Relaxed structures: Rh2Bi

In Rh2Bi, one Bi atom in 8 was replaced by Al, Ge or Pb. All runs used one cell of 24 atoms, in which the atoms and the lattice relaxed.

Al substituting for Bi in Rh2Bi (Fm-3m), 1 in 8, relaxed in r2SCAN (VASP):
{"group": "Fm-3m", "cell": {"a": 12.226}, "sites": [["Al", "4a", 0, 0, 0], ["Bi", "4b", 0, 0, 0.5], ["Bi", "24d", 0, 0.25, 0.25], ["Rh", "32f", 0.1185, 0.1185, 0.1185], ["Rh", "32f", 0.1249, 0.1249, 0.3751]]}

Al substituting for Bi in Rh2Bi (Fm-3m), 1 in 8, relaxed in PBEsol (GPAW):
{"group": "Fm-3m", "cell": {"a": 12.179}, "sites": [["Al", "4a", 0, 0, 0], ["Bi", "4b", 0, 0, 0.5], ["Bi", "24d", 0, 0.25, 0.25], ["Rh", "32f", 0.119, 0.119, 0.119], ["Rh", "32f", 0.1249, 0.1249, 0.3751]]}

Ge substituting for Bi in Rh2Bi (Fm-3m), 1 in 8, relaxed in r2SCAN (VASP):
{"group": "Fm-3m", "cell": {"a": 12.225}, "sites": [["Bi", "4b", 0, 0, 0.5], ["Bi", "24d", 0, 0.25, 0.25], ["Ge", "4a", 0, 0, 0], ["Rh", "32f", 0.1183, 0.1183, 0.1183], ["Rh", "32f", 0.1251, 0.1251, 0.3749]]}

Ge substituting for Bi in Rh2Bi (Fm-3m), 1 in 8, relaxed in PBEsol (GPAW):
{"group": "Fm-3m", "cell": {"a": 12.176}, "sites": [["Bi", "4b", 0, 0, 0.5], ["Bi", "24d", 0, 0.25, 0.25], ["Ge", "4a", 0, 0, 0], ["Rh", "32f", 0.1185, 0.1185, 0.1185], ["Rh", "32f", 0.1251, 0.1251, 0.3749]]}

Pb substituting for Bi in Rh2Bi (Fm-3m), 1 in 8, relaxed in r2SCAN (VASP):
{"group": "Fm-3m", "cell": {"a": 12.331}, "sites": [["Bi", "4b", 0, 0, 0.5], ["Bi", "24d", 0, 0.25, 0.25], ["Pb", "4a", 0, 0, 0], ["Rh", "32f", 0.1248, 0.1248, 0.3752], ["Rh", "32f", 0.1256, 0.1256, 0.1256]]}

Pb substituting for Bi in Rh2Bi (Fm-3m), 1 in 8, relaxed in PBEsol (GPAW):
{"group": "Fm-3m", "cell": {"a": 12.278}, "sites": [["Bi", "4b", 0, 0, 0.5], ["Bi", "24d", 0, 0.25, 0.25], ["Pb", "4a", 0, 0, 0], ["Rh", "32f", 0.1249, 0.1249, 0.3751], ["Rh", "32f", 0.1255, 0.1255, 0.1255]]}
